Relaxed structures: GaN

The crystal structure of GaN was changed from wurtzite to rocksalt, WC type or zinc blende. The composition was held, and the atoms and the lattice relaxed within each structure's symmetry.

GaN (P63mc), relaxed in PBE (Quantum ESPRESSO):
{"group": "P6_3mc", "cell": {"a": 3.217, "c": 5.242}, "sites": [["Ga", "2b", "1/3", "2/3", 0.9991], ["N", "2b", "1/3", "2/3", 0.3759]]}

GaN (P63mc), relaxed in r2SCAN (GPAW):
{"group": "P6_3mc", "cell": {"a": 3.214, "c": 5.226}, "sites": [["Ga", "2b", "1/3", "2/3", 0.999], ["N", "2b", "1/3", "2/3", 0.376]]}

GaN (Fm-3m), relaxed in PBE (Quantum ESPRESSO):
{"group": "Fm-3m", "cell": {"a": 4.269}, "sites": [["Ga", "4a", 0, 0, 0], ["N", "4b", 0, 0, 0.5]]}

GaN (Fm-3m), relaxed in r2SCAN (GPAW):
{"group": "Fm-3m", "cell": {"a": 4.229}, "sites": [["Ga", "4a", 0, 0, 0], ["N", "4b", 0, 0, 0.5]]}

GaN (P-6m2), unstable to distortion according to a learned potential, relaxed in PBE (Quantum ESPRESSO):
{"group": "P-6m2", "cell": {"a": 2.979, "c": 2.685}, "sites": [["Ga", "1a", 0, 0, 0], ["N", "1d", "1/3", "2/3", 0.5]]}

GaN (P-6m2), unstable to distortion according to a learned potential, relaxed in r2SCAN (GPAW):
{"group": "P-6m2", "cell": {"a": 2.945, "c": 2.659}, "sites": [["Ga", "1a", 0, 0, 0], ["N", "1d", "1/3", "2/3", 0.5]]}

GaN (F-43m), relaxed in PBE (Quantum ESPRESSO):
{"group": "F-43m", "cell": {"a": 4.549}, "sites": [["Ga", "4a", 0, 0, 0], ["N", "4d", 0.25, 0.25, 0.75]]}
